Relaxed structures: Cd6Se5Te

In Cd6Se5Te, every Cd atom was replaced by Zn or Pb. Each began in the structure of Cd6Se5Te, and the atoms and the lattice relaxed within its symmetry.

Cd6Se5Te (P3m1), relaxed in PBEsol:
{"group": "P3m1", "cell": {"a": 4.348, "c": 21.326}, "sites": [["Cd", "1a", 0, 0, 0.172], ["Cd", "1a", 0, 0, 0.4982], ["Cd", "1a", 0, 0, 0.8246], ["Cd", "1c", "2/3", "1/3", 0.0096], ["Cd", "1c", "2/3", "1/3", 0.3351], ["Cd", "1c", "2/3", "1/3", 0.6612], ["Se", "1a", 0, 0, 0.2958], ["Se", "1a", 0, 0, 0.622], ["Se", "1c", "2/3", "1/3", 0.1326], ["Se", "1c", "2/3", "1/3", 0.4589], ["Se", "1c", "2/3", "1/3", 0.7852], ["Te", "1a", 0, 0, 0.9564]]}

Zn6Se5Te (P3m1), relaxed in PBEsol:
{"group": "P3m1", "cell": {"a": 4.029, "c": 19.861}, "sites": [["Se", "1a", 0, 0, 0.2953], ["Se", "1a", 0, 0, 0.6217], ["Se", "1c", "2/3", "1/3", 0.1321], ["Se", "1c", "2/3", "1/3", 0.4585], ["Se", "1c", "2/3", "1/3", 0.7849], ["Te", "1a", 0, 0, 0.9569], ["Zn", "1a", 0, 0, 0.172], ["Zn", "1a", 0, 0, 0.4985], ["Zn", "1a", 0, 0, 0.8249], ["Zn", "1c", "2/3", "1/3", 0.0098], ["Zn", "1c", "2/3", "1/3", 0.3353], ["Zn", "1c", "2/3", "1/3", 0.6617]]}
